Relaxed structures: NaCaHSiO4

In NaCaHSiO4, one Na atom in 4 was replaced by Li or Mg. All runs used one cell of 32 atoms, in which the atoms and the lattice relaxed.

NaCaHSiO4 (P21), relaxed in PBEsol (VASP):
{"group": "P2_1", "cell": {"a": 5.394, "b": 7.029, "c": 5.463, "beta": 116.57}, "sites": [["Ca", "2a", 0.0024, 0.5128, 0.9958], ["H", "2a", 0.0222, 0.0035, 0.5202], ["Na", "2a", 0.361, 0.2638, 0.7423], ["O", "2a", 0.2026, 0.5716, 0.7051], ["O", "2a", 0.2032, 0.951, 0.702], ["O", "2a", 0.2349, 0.7611, 0.2945], ["O", "2a", 0.3257, 0.2622, 0.1924], ["Si", "2a", 0.3396, 0.7569, 0.6256]]}

Li substituting for Na in NaCaHSiO4 (P21), 1 in 4, relaxed in PBEsol (VASP):
32
Lattice="2.9745 0.0028 4.881 0.0035 6.9728 0.0019 -7.776 -0.0025 4.8393" pbc="T T T"
O 0.523 1.811 1.421
O -1.764 3.961 1.473
O -1.773 6.639 1.461
Si -2.696 5.268 1.805
H -1.2 6.933 2.332
H -1.069 3.505 2.588
Si 0.349 1.756 3.045
O -3.008 5.315 3.409
O -0.496 0.391 3.461
O -0.569 3.108 3.467
Na -5.221 5.312 3.621
Li 0.239 5.535 3.848
O -3.672 1.832 3.886
O 1.738 1.821 3.883
Ca -2.379 0.093 4.817
Ca -2.418 3.593 4.869
Ca 2.908 3.582 4.87
O -6.485 5.304 5.664
O -1.013 5.325 5.692
Na 0.423 1.843 6.132
Na -4.987 1.855 6.09
O -1.843 1.826 6.272
O -4.257 6.638 6.329
O -4.225 4.001 6.35
Si -5.215 5.286 6.673
H -3.696 0.018 7.193
H -3.554 3.522 7.397
Si -2.071 1.791 7.892
O -2.985 0.479 8.278
O -2.99 3.145 8.281
O -5.606 5.329 8.268
Ca -4.787 0.094 9.668

Mg substituting for Na in NaCaHSiO4 (P21), 1 in 4, relaxed in PBEsol (VASP):
32
Lattice="3.0042 0.0026 4.8959 0.0013 6.9933 0.0029 -7.8861 0.0005 4.8742" pbc="T T T"
Ca -0.019 3.571 0.031
O 0.535 1.81 1.456
O -1.779 3.964 1.474
O -1.818 6.678 1.454
Si -2.713 5.276 1.807
H -1.259 6.96 2.299
H -1.091 3.52 2.577
Si 0.368 1.777 3.084
O -3.059 5.333 3.404
O -0.491 0.412 3.528
O -0.54 3.18 3.479
Na -5.289 5.34 3.658
Mg 0.17 5.403 3.776
O -3.761 1.838 3.919
O 1.769 1.846 3.906
Ca -2.461 0.12 4.839
Ca -2.513 3.58 4.888
O -0.939 5.325 5.602
O -6.554 5.333 5.697
Na 0.351 1.856 6.139
Na -5.066 1.864 6.204
O -1.931 1.836 6.314
O -4.282 4.024 6.379
O -4.316 6.66 6.379
Si -5.273 5.304 6.698
H -3.752 0.022 7.251
H -3.596 3.532 7.464
Si -2.135 1.798 7.941
O -3.056 0.491 8.333
O -3.051 3.159 8.337
O -5.698 5.338 8.309
Ca -4.842 0.118 9.74
